Relaxed structures: GdPdCd

In GdPdCd, one Pd atom in 9 (next to 6 Cd and 3 Gd) was replaced by Ag or Pt. All runs used one cell of 27 atoms, in which the atoms and the lattice relaxed.

GdPdCd (P31m), spin-polarized, relaxed in PBEsol:
{"group": "P31m", "cell": {"a": 7.533, "c": 3.898}, "sites": [["Cd", "3c", 0, 0.2559, 0.5002], ["Gd", "3c", 0, 0.5953, 0.9999], ["Pd", "1a", 0, 0, 0.0003], ["Pd", "2b", "1/3", "2/3", 0.4997]]}

Ag substituting for Pd (next to 6 Cd and 3 Gd) in GdPdCd (P31m), 1 in 9, spin-polarized, relaxed in PBEsol:
{"group": "R3m", "cell": {"a": 13.112, "c": 11.645}, "sites": [["Ag", "3a", 0, 0, 0.9948], ["Cd", "9b", 0.169, 0.0845, 0.5031], ["Cd", "9b", 0.1701, 0.0851, 0.1651], ["Cd", "9b", 0.1762, 0.0881, 0.8319], ["Gd", "9b", 0.0571, 0.5286, 0.6662], ["Gd", "9b", 0.0634, 0.5317, 0.3348], ["Gd", "9b", 0.0658, 0.5329, 0.9993], ["Pd", "3a", 0, 0, 0.3339], ["Pd", "3a", 0, 0, 0.6711], ["Pd", "18c", 0.0001, 0.3349, 0.8332]]}

Pt substituting for Pd (next to 6 Cd and 3 Gd) in GdPdCd (P31m), 1 in 9, spin-polarized, relaxed in PBEsol:
{"group": "R3m", "cell": {"a": 13.023, "c": 11.755}, "sites": [["Cd", "9b", 0.1686, 0.0843, 0.8306], ["Cd", "9b", 0.1714, 0.0857, 0.1706], ["Cd", "9b", 0.173, 0.0865, 0.4988], ["Gd", "9b", 0.0626, 0.5313, 0.0011], ["Gd", "9b", 0.0628, 0.5314, 0.3319], ["Gd", "9b", 0.0681, 0.534, 0.6671], ["Pd", "3a", 0, 0, 0.3358], ["Pd", "3a", 0, 0, 0.6622], ["Pd", "18c", 0.0004, 0.3325, 0.8333], ["Pt", "3a", 0, 0, 0.002]]}
